Tetragonal YCo2Ge2 from first principles

The starting structure is a calculated one from the Alexandria database (agm002205454).

Our DFT code relaxed the cell in r2SCAN, with our DFT code's soft PAW datasets, plane waves to 500 eV, Gaussian smearing of 0.1 eV. That geometry also served for the hybrid HSE06 (our DFT code). A copy was also relaxed with PBEsol (our DFT code) and the machine-learned potential MACE-MPA-0.

Computing times, on virtual CPUs of a shared AMD EPYC server
Method | k-points | One run
r2SCAN (our DFT code) | 8×8×3 | 51 s on 1 CPU
r2SCAN (VASP) | 8×8×3 | not given
PBEsol (our DFT code) | 8×8×3 | 24 s on 1 CPU
r2SCAN+rVV10 (our DFT code) | 8×8×3 | 44 s on 1 CPU
HSE06 (our DFT code) | 8×8×3 | 78 s on 6 CPUs
HSEsol (our DFT code) | 8×8×3 | 82 s on 6 CPUs
MACE-MPA-0 | n/a | under 1 s on 1 CPU
PBEsol+DMFT (w2dynamics) | 8×8×4 | not given
One run is the wall time to compute the 10-atom cell from scratch, at fixed geometry with those k-points, plus any analysis of its bands, orbitals and charges, which differs between methods. DMFT's k-points and times are for primitive cells, which can have fewer atoms, and one run covers its bands and all the iterations of its loop.

The properties listed below are for a state with no moment on Co. HSE06 tends to make a metal's bands too wide and its moments too large, so a GGA is often nearer to measurement. The density of states is a broadened average over interpolated bands, and can be 20% or more from the value at the Fermi level itself.

{"space_group": "P4/nmm (No. 129, origin choice 1)", "abc_angstrom": [4.004, 4.004, 9.639], "angles": [90, 90, 90], "sites": [["Co", "2a", 0, 0, 0], ["Co", "2c", 0, 0.5, 0.3715], ["Ge", "2b", 0, 0, 0.5], ["Ge", "2c", 0, 0.5, 0.1302], ["Y", "2c", 0.5, 0, 0.252]]}

Property | r2SCAN | HSE06 | PBEsol | MACE-MPA-0
Formation energy (eV/atom) | −0.497 | n/a | −0.635 | −0.579
Volume per atom (Å³) | 15.46 | n/a | 15.20 | 15.94
Bulk modulus (GPa) | n/a | n/a | 149 | 127
Density of states at E_F (states/eV per atom) | 0.71 | 0.55 | 0.77 | n/a
Shear modulus (GPa) | n/a | n/a | 56 | 46
Debye temperature from elasticity (K) | n/a | n/a | 363 | 334
Highest phonon at Γ (cm⁻¹) | n/a | n/a | 295 | 262

It has no band gap in r2SCAN. It has none in HSE06 or HSEsol either. Dynamical mean-field theory (PBEsol+DMFT in w2dynamics; U = 7.3 eV and J = 0.88 eV on Co d) describes the paramagnet at 600 K. Such results depend on U and J. The paramagnet is a Fermi liquid. It has a mass enhancement of 1.3 and no large unscreened d moment.

A sample of this composition has been made, with a cell that fits I4/mmm (Kong et al., 2014).

At 0 K, PBEsol finds no imaginary vibration at the zone centre.